Relaxed structures from a DFT study of C on O's site in TiO2 (P42/mnm)

They can include metastable forms and reference structures, such as a clean host or a free molecule. Learned potentials proposed many of the starting structures, and made any amorphous part.

A periodic cell (CO51Ti26, charge -2), relaxed in r2SCAN:
78
Lattice="9.1927 0 -2.9531 0 4.5963 -8.8593 4.5963 9.1927 0" pbc="T T T"
Ti 11.497 11.498 -10.366
O 8.241 5.472 -10.303
Ti 6.905 6.872 -10.337
O 10.101 8.335 -10.295
O 8.283 10.093 -10.347
O 10.094 12.887 -10.324
Ti 0.045 4.641 -8.859
Ti 4.577 4.606 -8.857
Ti 9.198 4.616 -8.851
C 1.388 5.986 -8.86
O 5.98 6.01 -8.854
O 3.232 7.83 -8.855
O 7.791 7.799 -8.862
Ti 4.599 9.193 -8.873
Ti 9.182 9.22 -8.857
O 6.006 10.592 -8.86
O 7.781 12.421 -8.861
O 12.385 12.382 -8.859
O 10.579 5.981 -8.823
O 10.576 10.596 -8.847
O 5.503 3.7 -7.398
O 8.277 5.498 -7.387
Ti 2.283 6.875 -7.438
Ti 6.898 6.902 -7.378
O 5.502 8.301 -7.382
O 10.085 8.298 -7.382
O 3.703 10.099 -7.382
O 8.285 10.102 -7.373
O 12.893 10.101 -7.38
Ti 6.857 11.502 -7.353
Ti 11.507 11.494 -7.404
O 5.464 12.842 -7.35
O 3.742 5.512 -7.35
O 3.208 3.208 -5.916
O 7.796 3.199 -5.911
Ti 4.601 4.585 -5.909
Ti 9.203 4.614 -5.893
O 6.008 5.999 -5.904
O 10.578 5.992 -5.913
O 7.8 7.796 -5.91
Ti 4.578 9.174 -5.906
Ti 9.191 9.201 -5.915
O 6.004 10.59 -5.903
O 10.578 10.598 -5.912
O 3.226 7.83 -5.832
O 10.099 3.731 -4.46
Ti 2.311 6.907 -4.455
O 12.85 10.068 -4.471
Ti 2.292 2.304 -4.4
Ti 6.913 2.279 -4.446
O 0.885 3.69 -4.429
O 5.529 3.705 -4.435
O 3.715 5.507 -4.438
O 8.288 5.495 -4.417
Ti 6.894 6.879 -4.418
Ti 11.498 6.905 -4.445
O 5.512 8.297 -4.432
O 10.097 8.289 -4.444
O 8.297 10.087 -4.431
O 1.396 1.389 -2.984
O 5.999 1.398 -2.963
O 3.234 3.228 -3.034
O 7.823 3.174 -2.953
Ti 4.588 4.565 -2.966
O 6.009 5.998 -2.96
O 10.578 5.973 -2.953
O 3.198 7.786 -2.953
O 7.807 7.797 -2.953
O 12.346 7.757 -2.959
Ti 4.62 9.197 -2.952
Ti 9.192 9.189 -2.955
Ti 9.218 4.567 -2.939
O 3.742 0.913 -1.511
O 5.506 3.7 -1.483
O 3.706 5.497 -1.488
Ti 6.881 6.9 -1.469
O 5.472 8.245 -1.508
Ti 2.292 2.285 -1.412

A periodic cell (CO51Ti26), relaxed in r2SCAN:
78
Lattice="9.1927 0 -2.9531 0 4.5963 -8.8593 4.5963 9.1927 0" pbc="T T T"
O 9.999 7.682 -10.925
Ti 6.902 6.931 -10.359
O 8.222 5.491 -10.286
O 8.352 10.022 -10.333
Ti 11.549 11.481 -10.343
O 10.107 12.872 -10.343
Ti 4.705 4.52 -8.851
O 3.332 7.774 -8.882
O 7.795 7.812 -8.859
Ti 4.653 9.168 -8.852
O 10.599 10.524 -8.874
O 6.026 10.603 -8.863
O 12.399 12.366 -8.858
Ti 9.2 4.681 -8.847
O 5.97 6.008 -8.85
O 10.632 5.989 -8.824
O 7.847 12.342 -8.848
C 1.063 6.506 -8.655
Ti 9.069 9.306 -8.694
O 0.915 3.741 -7.398
O 5.527 3.664 -7.375
O 3.73 5.414 -7.397
O 8.286 5.511 -7.413
Ti 2.583 6.849 -7.363
Ti 6.905 6.872 -7.384
Ti 11.452 6.901 -7.371
O 10.053 8.301 -7.381
O 3.732 10.101 -7.391
Ti 11.525 11.456 -7.396
Ti 6.823 11.593 -7.371
O 5.51 8.299 -7.349
O 8.257 10.103 -7.328
O 12.918 10.104 -7.35
O 3.205 3.202 -5.899
O 7.772 3.187 -5.915
Ti 4.632 4.546 -5.856
Ti 9.223 4.548 -5.91
O 5.996 5.982 -5.915
O 10.579 6.022 -5.909
O 7.795 7.782 -5.895
O 3.159 7.9 -5.851
Ti 4.611 9.228 -5.897
O 5.988 10.617 -5.9
O 10.564 10.571 -5.923
Ti 9.234 9.146 -5.813
O 10.105 3.739 -4.514
O 8.274 5.475 -4.456
O 12.832 10.069 -4.475
Ti 2.296 2.312 -4.412
Ti 6.888 2.262 -4.446
O 0.894 3.696 -4.447
O 5.473 3.687 -4.42
O 3.722 5.524 -4.447
Ti 6.872 6.904 -4.438
Ti 11.539 6.885 -4.404
O 5.502 8.284 -4.428
O 10.088 8.278 -4.395
O 8.289 10.082 -4.412
O 1.401 1.398 -2.968
O 3.192 3.241 -2.964
O 7.697 3.215 -3.003
Ti 9.161 4.655 -3.019
O 7.817 7.764 -2.958
Ti 9.224 0.147 -2.945
O 5.964 1.392 -2.936
Ti 4.56 4.615 -2.941
O 10.61 5.931 -2.926
O 5.996 6.014 -2.929
O 3.222 7.783 -2.923
O 12.362 7.799 -2.945
Ti 4.607 9.174 -2.939
Ti 9.169 9.215 -2.911
Ti 2.317 2.254 -1.457
O 5.514 3.724 -1.491
O 3.707 5.504 -1.455
Ti 6.907 6.91 -1.471
O 3.648 0.839 -1.435
O 5.585 8.391 -1.422

A periodic cell (CO51Ti26, charge +2), relaxed in r2SCAN:
78
Lattice="9.1927 0 -2.9531 0 4.5963 -8.8593 4.5963 9.1927 0" pbc="T T T"
Ti 8.843 4.624 -11.649
Ti 6.84 6.982 -10.304
O 10.093 8.205 -10.336
O 8.312 10.046 -10.325
Ti 11.458 11.408 -10.266
O 10.113 12.879 -10.338
O 8.257 5.567 -10.206
Ti 4.644 4.637 -8.887
Ti 4.571 9.267 -8.88
O 5.946 10.649 -8.897
O 7.844 12.361 -8.861
O 12.39 12.374 -8.868
Ti 9.28 4.62 -8.789
O 5.984 6.01 -8.83
O 10.631 6.016 -8.829
O 3.131 7.722 -8.839
O 7.776 7.811 -8.836
Ti 9.206 9.108 -8.794
O 10.571 10.571 -8.837
O 5.506 3.726 -7.37
O 0.882 3.775 -7.395
O 3.648 5.486 -7.411
O 8.288 5.497 -7.35
O 5.491 8.294 -7.407
O 10.097 8.279 -7.352
O 3.672 10.045 -7.371
O 8.286 10.074 -7.395
O 12.855 10.101 -7.424
Ti 6.873 11.607 -7.412
Ti 11.458 11.577 -7.392
Ti 6.894 6.863 -7.346
Ti 11.468 6.875 -7.264
Ti 2.452 7.013 -7.198
O 3.2 3.219 -5.957
Ti 4.742 9.219 -5.961
O 5.996 10.616 -5.958
O 7.796 3.181 -5.906
Ti 4.557 4.602 -5.91
Ti 9.111 4.58 -5.862
O 5.972 6.02 -5.892
O 10.58 5.973 -5.887
O 7.777 7.8 -5.883
Ti 9.149 9.279 -5.9
O 10.582 10.6 -5.901
O 3.25 7.811 -5.831
O 8.276 0.915 -4.418
Ti 2.289 2.302 -4.412
Ti 6.823 2.303 -4.411
O 10.082 3.628 -4.414
O 0.908 3.718 -4.42
O 5.501 3.727 -4.434
O 3.696 5.505 -4.423
O 8.276 5.463 -4.408
Ti 6.893 6.94 -4.423
Ti 11.405 6.873 -4.371
O 5.496 8.327 -4.402
O 10.095 8.283 -4.43
O 8.296 10.089 -4.423
O 1.35 1.438 -3.075
Ti 4.453 9.296 -3.078
O 3.244 3.189 -3.034
Ti 9.238 4.489 -2.96
Ti 4.624 4.676 -2.97
O 12.382 7.678 -2.955
Ti 9.223 9.149 -2.957
O 6.023 1.381 -2.939
O 7.77 3.195 -2.931
O 10.555 5.95 -2.929
O 5.956 6.063 -2.897
O 3.227 7.778 -2.894
O 7.825 7.775 -2.948
Ti 2.421 2.357 -1.552
O 3.763 0.911 -1.481
O 5.463 3.706 -1.465
O 3.637 5.434 -1.481
Ti 7.068 6.767 -1.466
O 5.779 8.679 -1.339
C 1.354 0.64 -0.835

A periodic cell (CO51Ti26, charge +4), relaxed in r2SCAN:
78
Lattice="9.1927 0 -2.9531 0 4.5963 -8.8593 4.5963 9.1927 0" pbc="T T T"
C 9.145 6.714 -11.176
O 9.909 7.72 -10.537
O 8.33 10.023 -10.366
O 8.455 5.799 -10.326
Ti 6.652 6.909 -10.268
Ti 11.485 11.502 -10.304
O 10.09 12.881 -10.345
O 3.13 7.728 -8.85
O 7.719 7.825 -8.85
O 10.613 10.541 -8.891
O 6 10.602 -8.87
O 7.853 12.337 -8.879
O 12.413 12.417 -8.895
Ti 4.6 4.552 -8.84
Ti 9.334 4.601 -8.794
O 6.008 5.949 -8.845
Ti 9.06 9.22 -8.751
Ti 4.631 9.27 -8.83
O 0.969 3.808 -7.451
O 5.523 3.668 -7.39
O 3.699 5.445 -7.393
O 8.337 5.494 -7.408
Ti 6.978 6.873 -7.366
O 5.472 8.273 -7.386
O 10.07 8.268 -7.412
O 3.719 10.105 -7.395
O 8.282 10.08 -7.373
O 12.931 10.112 -7.39
Ti 11.529 11.475 -7.449
Ti 6.904 11.595 -7.406
Ti 11.44 6.863 -7.302
Ti 2.553 6.919 -7.245
O 5.999 10.628 -5.95
O 3.229 3.18 -5.914
O 7.793 3.172 -5.916
Ti 4.697 4.534 -5.877
Ti 9.156 4.5 -5.904
O 1.504 5.945 -5.881
O 6.018 5.979 -5.912
O 10.589 6.007 -5.88
O 7.823 7.763 -5.898
O 3.198 7.858 -5.873
Ti 9.258 9.122 -5.856
Ti 4.661 9.217 -5.948
O 10.601 10.562 -5.926
Ti 2.343 2.201 -4.499
Ti 6.85 2.194 -4.493
O 10.131 3.69 -4.466
O 3.742 5.5 -4.457
Ti 6.851 6.928 -4.457
O 5.532 8.303 -4.454
O 12.864 10.042 -4.503
O 0.925 3.687 -4.431
O 5.577 3.707 -4.391
O 8.27 5.425 -4.407
Ti 11.542 6.914 -4.439
O 10.102 8.282 -4.404
O 8.302 10.063 -4.447
O 1.438 1.424 -2.953
O 3.259 3.22 -3.02
Ti 4.602 4.718 -2.983
Ti 9.25 4.722 -3.029
O 7.818 7.767 -2.962
Ti 4.63 9.251 -2.998
O 5.989 1.4 -2.945
O 8.095 2.903 -2.904
O 10.638 5.947 -2.935
O 5.994 6.029 -2.937
O 3.231 7.769 -2.945
O 12.372 7.846 -2.935
Ti 9.157 9.17 -2.902
Ti 2.436 2.453 -1.634
O 5.48 3.719 -1.492
O 3.688 5.488 -1.464
Ti 6.944 6.878 -1.497
O 3.666 0.893 -1.443
O 5.587 8.376 -1.444
Ti 4.567 9.128 -0.086

A periodic cell (CO51Ti26, charge -1, atomic moments summing to 0.6 μB), relaxed in r2SCAN:
78
Lattice="9.1927 0 -2.9531 0 4.5963 -8.8593 4.5963 9.1927 0" pbc="T T T"
Ti 13.76 13.767 -11.801
O 8.25 5.476 -10.32
Ti 6.904 6.893 -10.349
O 10.089 8.288 -10.327
O 8.286 10.084 -10.334
Ti 11.485 11.481 -10.345
O 10.086 12.887 -10.336
Ti 4.617 4.61 -8.862
C 1.383 5.978 -8.866
O 5.983 6 -8.855
O 7.794 7.79 -8.864
Ti 4.642 9.24 -8.87
Ti 9.187 9.195 -8.857
O 6.003 10.596 -8.863
O 10.582 10.579 -8.852
O 7.793 12.401 -8.861
O 12.377 12.381 -8.865
Ti 9.237 4.652 -8.847
O 10.584 5.987 -8.822
O 3.239 7.84 -8.85
O 5.5 3.7 -7.388
O 3.701 5.505 -7.382
O 8.279 5.489 -7.377
Ti 2.349 6.923 -7.408
Ti 6.895 6.907 -7.379
O 5.503 8.3 -7.382
O 10.082 8.288 -7.378
O 3.702 10.096 -7.38
O 8.285 10.089 -7.383
O 12.897 10.104 -7.374
Ti 6.887 11.519 -7.355
Ti 11.528 11.507 -7.413
O 5.475 12.857 -7.364
O 3.206 3.21 -5.923
O 7.794 3.19 -5.909
Ti 4.596 4.574 -5.903
Ti 9.187 4.598 -5.9
O 5.992 6.002 -5.912
O 10.58 5.974 -5.908
O 7.794 7.787 -5.907
Ti 4.599 9.198 -5.905
Ti 9.197 9.216 -5.92
O 6.001 10.587 -5.913
O 10.576 10.588 -5.91
O 3.224 7.835 -5.825
Ti 11.475 6.89 -4.452
Ti 2.28 2.292 -4.395
Ti 6.895 2.271 -4.445
O 0.882 3.684 -4.435
O 5.517 3.706 -4.449
O 10.092 3.69 -4.432
O 3.713 5.51 -4.441
O 8.284 5.484 -4.429
Ti 2.323 6.916 -4.431
Ti 6.882 6.884 -4.44
O 5.509 8.294 -4.423
O 10.084 8.285 -4.431
O 8.288 10.083 -4.434
O 12.859 10.075 -4.445
O 1.397 1.392 -2.979
O 5.98 1.399 -2.959
O 3.232 3.226 -3.047
O 7.795 3.18 -2.956
Ti 4.607 4.604 -2.964
O 6.006 5.993 -2.957
O 10.568 5.965 -2.951
O 12.341 7.739 -2.96
O 7.801 7.792 -2.954
Ti 9.186 9.188 -2.966
Ti 9.198 4.59 -2.944
O 3.193 7.792 -2.938
Ti 4.633 9.214 -2.947
O 3.703 0.907 -1.481
O 5.5 3.698 -1.483
O 3.7 5.491 -1.489
Ti 6.907 6.922 -1.476
O 5.482 8.258 -1.49
Ti 2.359 2.354 -1.437

A periodic cell (CO51Ti26, charge +1, atomic moments summing to 0.7 μB), relaxed in r2SCAN:
78
Lattice="9.1927 0 -2.9531 0 4.5963 -8.8593 4.5963 9.1927 0" pbc="T T T"
Ti 8.879 4.65 -11.699
Ti 6.853 6.976 -10.31
O 10.083 8.211 -10.342
O 8.303 10.069 -10.321
Ti 11.476 11.431 -10.281
O 10.113 12.872 -10.338
O 8.279 5.572 -10.229
Ti 4.635 4.636 -8.896
Ti 4.562 9.243 -8.882
O 5.944 10.646 -8.888
O 12.386 12.379 -8.865
Ti 9.272 4.623 -8.802
O 5.997 6.007 -8.834
O 10.627 6 -8.834
O 3.14 7.734 -8.825
O 7.778 7.809 -8.839
Ti 9.198 9.14 -8.799
O 10.578 10.57 -8.848
O 7.837 12.379 -8.846
O 0.859 3.732 -7.374
O 5.511 3.725 -7.378
O 3.679 5.498 -7.397
O 8.289 5.499 -7.354
O 5.491 8.292 -7.398
O 10.102 8.281 -7.364
O 3.68 10.053 -7.371
O 8.281 10.073 -7.396
O 12.858 10.095 -7.408
Ti 6.855 11.6 -7.394
Ti 11.462 11.564 -7.393
Ti 6.899 6.872 -7.344
Ti 11.472 6.877 -7.277
Ti 2.449 6.997 -7.219
O 3.203 3.22 -5.949
O 7.792 3.185 -5.91
Ti 4.573 4.598 -5.915
Ti 9.121 4.576 -5.867
O 5.978 6.012 -5.893
O 10.579 5.972 -5.895
O 7.783 7.799 -5.882
Ti 4.736 9.225 -5.947
Ti 9.152 9.258 -5.907
O 6.002 10.605 -5.94
O 10.556 10.619 -5.914
O 3.236 7.809 -5.843
O 12.797 10.076 -4.461
Ti 2.308 2.318 -4.391
Ti 6.827 2.288 -4.418
O 0.907 3.715 -4.419
O 5.499 3.727 -4.429
O 10.071 3.651 -4.41
O 3.693 5.501 -4.427
O 8.271 5.472 -4.412
Ti 6.887 6.92 -4.415
Ti 11.409 6.879 -4.383
O 5.492 8.309 -4.413
O 10.108 8.287 -4.446
O 8.303 10.087 -4.428
O 1.355 1.416 -3.08
Ti 4.48 9.28 -3.057
O 3.242 3.184 -3.016
Ti 4.595 4.641 -2.971
O 12.391 7.683 -2.965
Ti 9.214 9.166 -2.956
O 6.026 1.385 -2.942
O 7.776 3.195 -2.941
Ti 9.218 4.515 -2.946
O 10.56 5.96 -2.933
O 5.947 6.071 -2.892
O 3.244 7.76 -2.908
O 7.812 7.785 -2.95
O 3.821 0.93 -1.514
Ti 2.337 2.305 -1.507
O 5.477 3.71 -1.466
O 3.642 5.435 -1.475
Ti 7.02 6.812 -1.454
O 5.753 8.681 -1.311
C 1.441 0.654 -0.732

A periodic cell (CO51Ti26, charge +3, atomic moments summing to 0.8 μB), relaxed in r2SCAN:
78
Lattice="9.1927 0 -2.9531 0 4.5963 -8.8593 4.5963 9.1927 0" pbc="T T T"
O 8.716 5.648 -10.43
Ti 6.855 7.036 -10.36
O 10.09 8.258 -10.329
O 8.285 10.067 -10.313
Ti 11.347 11.445 -10.325
O 10.065 12.879 -10.347
Ti 4.625 4.671 -8.872
O 6.067 5.962 -8.913
O 3.119 7.713 -8.883
Ti 4.614 9.309 -8.871
O 7.838 12.391 -8.901
O 12.389 12.397 -8.914
O 7.814 7.779 -8.846
Ti 9.216 9.126 -8.843
O 10.574 10.574 -8.83
O 5.94 10.685 -8.848
Ti 9.118 4.53 -8.663
O 10.6 5.981 -8.669
C 0.871 5.475 -7.773
O 1.049 4.113 -7.494
O 5.504 3.712 -7.4
O 3.698 5.505 -7.402
Ti 6.862 6.903 -7.394
O 5.483 8.289 -7.417
O 10.107 8.312 -7.356
O 3.641 10.046 -7.405
O 8.284 10.099 -7.393
O 12.901 10.118 -7.425
Ti 7.059 11.485 -7.447
Ti 11.462 11.508 -7.366
O 8.264 5.466 -7.342
Ti 2.397 6.955 -7.338
Ti 4.599 9.233 -5.986
O 5.952 10.673 -5.999
O 3.195 3.216 -5.923
O 7.779 3.193 -5.908
Ti 4.611 4.573 -5.912
O 5.995 6.007 -5.916
O 10.577 5.962 -5.882
O 3.215 7.811 -5.858
O 7.803 7.792 -5.935
Ti 9.226 9.162 -5.88
O 10.583 10.6 -5.916
Ti 9.178 4.56 -5.806
Ti 2.265 2.228 -4.524
Ti 11.443 6.841 -4.493
Ti 6.924 6.902 -4.483
O 5.528 8.322 -4.482
O 12.912 10.131 -4.494
Ti 6.88 2.293 -4.437
O 10.075 3.627 -4.401
O 0.879 3.661 -4.403
O 5.497 3.698 -4.437
O 3.752 5.527 -4.433
O 8.29 5.483 -4.42
Ti 2.297 6.891 -4.441
O 10.086 8.296 -4.423
O 8.291 10.102 -4.444
Ti 4.62 9.214 -3.105
O 1.431 1.42 -2.976
O 3.23 3.241 -3.029
O 7.771 3.22 -2.977
Ti 4.647 4.704 -3.01
O 6.019 6.014 -2.961
O 7.82 7.793 -2.979
Ti 9.201 9.216 -2.952
O 6.057 1.367 -2.92
Ti 9.197 4.577 -2.914
O 10.544 5.96 -2.949
O 12.328 7.701 -2.908
O 3.219 7.8 -2.864
Ti 2.432 2.429 -1.665
O 5.559 8.32 -1.563
O 3.673 0.915 -1.478
O 5.509 3.711 -1.467
O 3.677 5.463 -1.484
Ti 6.978 6.915 -1.529
Ti 4.391 8.948 -0.316

A periodic cell (CO51Ti26, charge +6), relaxed in r2SCAN:
78
Lattice="9.1927 0 -2.9531 0 4.5963 -8.8593 4.5963 9.1927 0" pbc="T T T"
Ti 13.491 13.671 -11.707
O 10.092 8.192 -10.364
O 8.26 5.468 -10.334
Ti 6.81 6.893 -10.298
O 8.284 10.027 -10.294
O 10.047 12.965 -10.32
Ti 11.433 11.392 -10.233
O 7.802 7.739 -8.858
O 5.918 10.747 -8.91
O 12.373 12.367 -8.855
Ti 9.278 4.541 -8.811
Ti 4.646 4.555 -8.776
O 5.895 6.047 -8.85
O 10.603 5.995 -8.803
Ti 9.247 9.027 -8.836
O 10.56 10.564 -8.819
O 7.867 12.351 -8.842
O 3.323 7.735 -8.684
Ti 4.733 9.285 -8.745
O 5.496 3.75 -7.365
O 0.942 3.794 -7.428
O 3.615 5.461 -7.372
O 8.252 5.459 -7.391
Ti 6.912 6.882 -7.375
O 8.245 10.054 -7.428
O 12.858 10.108 -7.358
Ti 11.45 11.54 -7.372
Ti 6.917 11.559 -7.422
Ti 11.423 6.801 -7.266
O 10.088 8.277 -7.329
O 5.559 8.367 -7.345
O 3.686 10.087 -7.348
Ti 2.44 7.013 -7.16
Ti 9.101 9.29 -5.966
O 3.224 3.19 -5.902
O 7.775 3.155 -5.882
Ti 9.007 4.585 -5.911
Ti 4.562 4.729 -5.874
O 10.517 5.946 -5.87
O 5.951 6.057 -5.894
O 7.786 7.783 -5.894
Ti 4.71 9.274 -5.871
O 5.998 10.647 -5.91
O 10.549 10.598 -5.89
O 3.229 7.811 -5.794
Ti 2.393 2.344 -4.494
O 5.569 3.776 -4.456
Ti 6.831 2.255 -4.416
O 0.889 3.654 -4.379
O 10.055 3.666 -4.4
O 3.701 5.506 -4.38
O 8.222 5.462 -4.395
Ti 11.326 6.755 -4.352
Ti 6.881 6.987 -4.445
O 10.107 8.264 -4.447
O 5.479 8.354 -4.36
O 8.254 10.038 -4.404
O 12.878 10.062 -4.37
O 3.39 3.177 -3.115
Ti 9.308 9.088 -3.061
Ti 4.809 4.645 -3.006
O 12.384 7.666 -2.965
Ti 4.307 9.145 -3.01
O 5.908 1.424 -2.931
O 7.75 3.164 -2.936
Ti 9.057 4.517 -2.93
O 10.501 5.971 -2.885
O 5.946 6.129 -2.869
O 7.833 7.796 -2.943
O 1.437 1.279 -2.808
O 3.207 7.678 -2.832
C 6.593 9.791 -1.871
Ti 2.632 3.366 -1.479
Ti 7.091 6.814 -1.48
O 3.127 0.951 -1.391
O 5.517 3.754 -1.443
O 3.438 5.146 -1.439
O 5.875 8.768 -1.429

A periodic cell (CO51Ti26, charge +5, atomic moments summing to 0.7 μB), relaxed in r2SCAN:
78
Lattice="9.1927 0 -2.9531 0 4.5963 -8.8593 4.5963 9.1927 0" pbc="T T T"
O 8.782 5.627 -10.429
O 10.123 8.231 -10.357
O 10.066 12.876 -10.37
Ti 6.771 7.066 -10.343
O 8.274 10.039 -10.331
Ti 11.3 11.408 -10.294
Ti 4.625 4.647 -8.875
O 6.069 5.955 -8.92
O 3.181 7.793 -8.94
O 7.793 7.768 -8.859
Ti 9.209 9.066 -8.854
Ti 4.598 9.381 -8.87
O 7.873 12.371 -8.931
O 12.322 12.354 -8.918
O 10.553 10.54 -8.832
O 5.949 10.714 -8.844
Ti 8.936 4.461 -8.575
O 1.173 4.14 -7.58
Ti 7.113 11.464 -7.465
O 5.496 3.705 -7.4
O 3.711 5.552 -7.439
Ti 6.797 6.941 -7.39
Ti 2.576 7.122 -7.363
O 10.089 8.229 -7.395
O 5.457 8.307 -7.424
O 3.627 10.06 -7.394
O 8.31 10.072 -7.406
O 12.912 10.127 -7.402
C 0.952 5.444 -7.255
O 8.222 5.463 -7.304
Ti 11.423 11.43 -7.323
O 1.382 5.882 -6.073
O 5.968 10.693 -6.022
O 3.214 3.22 -5.942
O 7.775 3.161 -5.907
Ti 4.642 4.593 -5.93
O 5.971 6.028 -5.91
O 10.587 5.955 -5.933
O 7.793 7.789 -5.948
Ti 9.204 9.12 -5.883
Ti 4.637 9.293 -5.937
O 10.58 10.56 -5.903
Ti 9.177 4.515 -5.787
O 3.238 7.84 -5.832
Ti 2.317 2.267 -4.576
O 3.7 5.526 -4.473
Ti 6.928 6.911 -4.476
O 5.544 8.356 -4.47
O 8.282 10.089 -4.469
Ti 6.869 2.29 -4.418
O 10.089 3.606 -4.405
O 0.854 3.662 -4.437
O 5.506 3.717 -4.446
O 8.295 5.471 -4.429
Ti 11.358 6.778 -4.44
O 10.077 8.273 -4.429
O 12.923 10.101 -4.443
Ti 2.393 6.966 -4.306
Ti 13.554 8.933 -3.178
O 3.239 3.264 -3.078
O 1.452 1.446 -2.981
O 7.771 3.189 -2.968
Ti 4.639 4.739 -3.034
O 10.537 5.941 -2.961
O 6.005 6.034 -2.98
O 7.81 7.8 -2.978
Ti 9.194 9.223 -2.953
Ti 4.72 9.29 -3.047
O 6.038 1.369 -2.921
Ti 9.146 4.535 -2.904
O 12.316 7.697 -2.936
O 3.192 7.791 -2.929
Ti 2.478 2.458 -1.704
O 3.667 0.928 -1.484
O 5.481 3.75 -1.485
O 3.671 5.506 -1.507
Ti 6.975 6.916 -1.536
O 5.524 8.327 -1.518

A periodic cell (CO51Ti26, charge +6), relaxed in r2SCAN:
78
Lattice="9.1927 0 -2.9531 0 4.5963 -8.8593 4.5963 9.1927 0" pbc="T T T"
O 8.747 5.878 -10.427
O 8.328 10.058 -10.365
O 10.078 12.873 -10.38
Ti 6.66 7.092 -10.331
O 9.92 7.857 -10.324
Ti 11.331 11.389 -10.337
C 9.711 6.664 -9.925
O 10.371 6.115 -8.976
Ti 4.631 4.51 -8.911
O 3.274 7.794 -8.862
O 7.736 7.806 -8.873
Ti 4.575 9.463 -8.917
O 10.576 10.534 -8.87
O 6.009 10.642 -8.897
O 7.849 12.323 -8.919
O 12.37 12.378 -8.919
Ti 9.223 4.32 -8.793
O 5.8 6.111 -8.794
Ti 9.112 9.281 -8.77
Ti 6.938 11.573 -7.45
O 0.936 3.742 -7.438
O 5.547 3.683 -7.421
O 3.595 5.281 -7.427
O 8.28 5.408 -7.437
Ti 7.077 6.842 -7.404
Ti 4.07 7.033 -7.394
O 10.083 8.296 -7.429
O 5.449 8.351 -7.409
O 8.275 10.074 -7.367
O 3.69 10.167 -7.394
O 12.903 10.144 -7.348
Ti 11.501 11.509 -7.325
O 10.573 6.008 -5.982
O 5.793 6.127 -6.042
O 5.999 10.661 -5.95
O 3.232 3.149 -5.926
O 7.799 3.178 -5.904
Ti 4.649 4.447 -5.913
Ti 9.195 4.583 -5.896
O 7.821 7.749 -5.927
O 3.33 7.839 -5.911
Ti 9.286 9.149 -5.893
Ti 4.58 9.42 -5.874
O 10.599 10.582 -5.899
Ti 2.365 2.205 -4.498
O 3.646 5.494 -4.521
O 8.272 5.452 -4.469
Ti 11.354 6.841 -4.485
Ti 6.78 7.009 -4.507
O 8.304 10.077 -4.456
O 8.374 0.941 -4.371
Ti 6.915 2.239 -4.388
O 10.092 3.642 -4.41
O 0.945 3.672 -4.428
O 5.501 3.721 -4.425
Ti 2.395 7.015 -4.427
O 10.076 8.28 -4.417
O 5.535 8.396 -4.434
Ti 9.074 4.565 -3.052
Ti 4.579 4.761 -3.059
O 3.239 3.236 -3.002
O 7.681 3.254 -2.957
O 10.568 5.908 -2.966
O 5.977 6.044 -3.001
O 3.177 7.815 -2.981
O 7.786 7.792 -3.01
O 12.321 7.776 -2.962
O 1.457 1.44 -2.927
O 6.017 1.375 -2.906
Ti 9.137 9.227 -2.942
Ti 4.698 9.302 -2.923
Ti 2.463 2.478 -1.598
Ti 6.997 6.863 -1.566
O 3.64 0.886 -1.466
O 5.437 3.8 -1.508
O 3.646 5.548 -1.53
O 5.524 8.332 -1.457
Ti 4.466 8.938 -0.072
